Relaxed structures: HgSnSe

In HgSnSe, every Hg atom was replaced by Zn or Cd. Each began in the structure of HgSnSe, and the atoms and the lattice relaxed within its symmetry.

HgSnSe (R3m), unstable to distortion according to a learned potential, relaxed in r2SCAN (VASP):
{"group": "R3m", "cell": {"a": 3.823, "c": 26.899}, "sites": [["Hg", "3a", 0, 0, 0.999], ["Se", "3a", 0, 0, 0.8686], ["Sn", "3a", 0, 0, 0.1434]]}

ZnSnSe (R3m), unstable to distortion according to a learned potential, relaxed in r2SCAN (VASP) (doubtful: it relaxed to a cell whose proportions differ from the given one's by over 8%):
{"group": "R3m", "cell": {"a": 3.785, "c": 24.441}, "sites": [["Se", "3a", 0, 0, 0.875], ["Sn", "3a", 0, 0, 0.142], ["Zn", "3a", 0, 0, 0.994]]}

CdSnSe (R3m), unstable to distortion according to a learned potential, relaxed in r2SCAN (VASP):
{"group": "R3m", "cell": {"a": 3.75, "c": 25.067}, "sites": [["Cd", "3a", 0, 0, 0.9961], ["Se", "3a", 0, 0, 0.8734], ["Sn", "3a", 0, 0, 0.1415]]}

ZnSnSe (R3m), held on the lattice of HgSnSe, relaxed in PBEsol (GPAW):
{"group": "R3m", "cell": {"a": 3.729, "c": 25.187}, "sites": [["Se", "3a", 0, 0, 0.8768], ["Sn", "3a", 0, 0, 0.1444], ["Zn", "3a", 0, 0, 0.9898]]}

ZnSnSe (R3m), held on the lattice of HgSnSe, relaxed in r2SCAN (VASP):
{"group": "R3m", "cell": {"a": 3.823, "c": 26.888}, "sites": [["Se", "3a", 0, 0, 0.8736], ["Sn", "3a", 0, 0, 0.1477], ["Zn", "3a", 0, 0, 0.9897]]}
